BaCo2Si (Pmmn)

BaCo2Si was derived from BaNi2Si (Pmmn) by replacing Ni by Co.

How was it computed?
VASP relaxed the cell in r2SCAN, with PBE PAW potentials (Si, Co, Ba_sv_GW), a 520 eV cutoff, Gaussian smearing of 0.1 eV. A copy was also relaxed with PBEsol (GPAW) and the machine-learned potential MACE-MPA-0.

Computing times, on virtual CPUs of a shared Intel Xeon server
Method | k-points | One run
r2SCAN (VASP) | 10×6×7 | not given
PBEsol (GPAW) | 10×6×7 | 2.9 min on 8 CPUs
TM (VASP) | 10×6×7 | not given
MACE-MPA-0 | n/a | under 1 s on 1 CPU
PBEsol+DMFT (w2dynamics) | 8×6×6 | not given
One run is the wall time to compute the 8-atom cell from scratch, at fixed geometry with those k-points, plus any analysis of its bands, orbitals and charges, which differs between methods. DMFT's k-points and times are for primitive cells, which can have fewer atoms, and one run covers its bands and all the iterations of its loop.

r2SCAN tends to overstate a metal's moments. Bulk BaCo2Si was computed with parallel spins. At its relaxed geometry under PBEsol, one antiparallel start ends about 70 meV per magnetic atom higher, and no other order was tried. That test may not hold for r2SCAN, which finds much larger moments.

What does the calculation predict?
Property | r2SCAN | PBEsol | MACE-MPA-0
Formation energy (eV/atom) | −0.248 | −0.233 | −0.229
Spin moment per atom (μB) | 0.77 | 0.42 | n/a
Volume per atom (Å³) | 20.83 | 19.75 | 20.50
Bulk modulus (GPa) | n/a | n/a | 66

It has no band gap in r2SCAN, and the states at the Fermi level are mainly Co d. Dynamical mean-field theory (PBEsol+DMFT in w2dynamics; U = 7.3 eV and J = 0.88 eV on Co d) describes the paramagnet at 600 K. Such results depend on U and J. The paramagnet is a metal whose quasiparticles are damped, so its mass enhancement is rough. It has a mass enhancement of 2.2 and no large unscreened d moment.

What is known of its stability?
At 0 K, MACE-MPA-0 finds no imaginary vibration in a supercell of 64 atoms.

Where are the atoms?
The crystal is orthorhombic (Pmmn). Its primitive cell in JSON:
{"lattice_angstrom": [[4.0908, 0.0, 0.0], [0.0, 6.7875, 0.0], [0.0, 0.0, 6.003]], "species": ["Si", "Si", "Co", "Co", "Co", "Co", "Ba", "Ba"], "fractional": [[0.5, 0.0, 0.41], [0.0, 0.5, 0.59], [0.5, 0.3246, 0.554], [0.0, 0.1754, 0.446], [0.5, 0.6754, 0.554], [0.0, 0.8246, 0.446], [0.5, 0.5, 0.0923], [0.0, 0.0, 0.9077]]}